Relaxed structures: Al3B3Sb4As2

In Al3B3Sb4As2, every B atom was replaced by Ga or In. Each began in the structure of Al3B3Sb4As2, and the atoms and the lattice relaxed within its symmetry.

Al3B3Sb4As2 (P3m1), relaxed in SG4 (VASP):
{"group": "P3m1", "cell": {"a": 3.849, "c": 19.82}, "sites": [["Al", "1a", 0, 0, 0.3255], ["Al", "1a", 0, 0, 0.8435], ["Al", "1c", "2/3", "1/3", 0.6479], ["As", "1a", 0, 0, 0.2013], ["As", "1b", "1/3", "2/3", 0.372], ["B", "1b", "1/3", "2/3", 0.0217], ["B", "1b", "1/3", "2/3", 0.477], ["B", "1c", "2/3", "1/3", 0.1713], ["Sb", "1a", 0, 0, 0.712], ["Sb", "1b", "1/3", "2/3", 0.907], ["Sb", "1c", "2/3", "1/3", 0.057], ["Sb", "1c", "2/3", "1/3", 0.5137]]}

Al3Ga3Sb4As2 (P3m1), relaxed in PBEsol (our DFT code):
{"group": "P3m1", "cell": {"a": 4.234, "c": 20.722}, "sites": [["Al", "1a", 0, 0, 0.333], ["Al", "1a", 0, 0, 0.834], ["Al", "1c", "2/3", "1/3", 0.6594], ["As", "1a", 0, 0, 0.2143], ["As", "1b", "1/3", "2/3", 0.3674], ["Ga", "1b", "1/3", "2/3", 0.0073], ["Ga", "1b", "1/3", "2/3", 0.486], ["Ga", "1c", "2/3", "1/3", 0.1798], ["Sb", "1a", 0, 0, 0.7057], ["Sb", "1b", "1/3", "2/3", 0.88], ["Sb", "1c", "2/3", "1/3", 0.0519], ["Sb", "1c", "2/3", "1/3", 0.5312]]}

Al3Ga3Sb4As2 (P3m1), relaxed in SG4 (VASP):
{"group": "P3m1", "cell": {"a": 4.228, "c": 20.701}, "sites": [["Al", "1a", 0, 0, 0.333], ["Al", "1a", 0, 0, 0.834], ["Al", "1c", "2/3", "1/3", 0.6591], ["As", "1a", 0, 0, 0.2143], ["As", "1b", "1/3", "2/3", 0.367], ["Ga", "1b", "1/3", "2/3", 0.0076], ["Ga", "1b", "1/3", "2/3", 0.4856], ["Ga", "1c", "2/3", "1/3", 0.1802], ["Sb", "1a", 0, 0, 0.7057], ["Sb", "1b", "1/3", "2/3", 0.8803], ["Sb", "1c", "2/3", "1/3", 0.0522], ["Sb", "1c", "2/3", "1/3", 0.5309]]}

Al3In3Sb4As2 (P3m1), relaxed in r2SCAN (our DFT code):
{"group": "P3m1", "cell": {"a": 4.39, "c": 21.542}, "sites": [["Al", "1a", 0, 0, 0.3354], ["Al", "1a", 0, 0, 0.8285], ["Al", "1c", "2/3", "1/3", 0.6634], ["As", "1a", 0, 0, 0.2215], ["As", "1b", "1/3", "2/3", 0.366], ["In", "1b", "1/3", "2/3", 0.0001], ["In", "1b", "1/3", "2/3", 0.489], ["In", "1c", "2/3", "1/3", 0.182], ["Sb", "1a", 0, 0, 0.7042], ["Sb", "1b", "1/3", "2/3", 0.869], ["Sb", "1c", "2/3", "1/3", 0.0509], ["Sb", "1c", "2/3", "1/3", 0.5401]]}

Al3In3Sb4As2 (P3m1), relaxed in PBEsol (our DFT code):
{"group": "P3m1", "cell": {"a": 4.375, "c": 21.458}, "sites": [["Al", "1a", 0, 0, 0.3358], ["Al", "1a", 0, 0, 0.8286], ["Al", "1c", "2/3", "1/3", 0.6633], ["As", "1a", 0, 0, 0.2214], ["As", "1b", "1/3", "2/3", 0.3656], ["In", "1b", "1/3", "2/3", 0.0002], ["In", "1b", "1/3", "2/3", 0.4885], ["In", "1c", "2/3", "1/3", 0.1823], ["Sb", "1a", 0, 0, 0.7042], ["Sb", "1b", "1/3", "2/3", 0.8692], ["Sb", "1c", "2/3", "1/3", 0.0512], ["Sb", "1c", "2/3", "1/3", 0.5398]]}

Al3In3Sb4As2 (P3m1), relaxed in SG4 (VASP):
{"group": "P3m1", "cell": {"a": 4.369, "c": 21.437}, "sites": [["Al", "1a", 0, 0, 0.336], ["Al", "1a", 0, 0, 0.8285], ["Al", "1c", "2/3", "1/3", 0.6632], ["As", "1a", 0, 0, 0.2217], ["As", "1b", "1/3", "2/3", 0.3652], ["In", "1b", "1/3", "2/3", 0.0001], ["In", "1b", "1/3", "2/3", 0.4881], ["In", "1c", "2/3", "1/3", 0.1827], ["Sb", "1a", 0, 0, 0.7041], ["Sb", "1b", "1/3", "2/3", 0.8692], ["Sb", "1c", "2/3", "1/3", 0.0515], ["Sb", "1c", "2/3", "1/3", 0.5397]]}
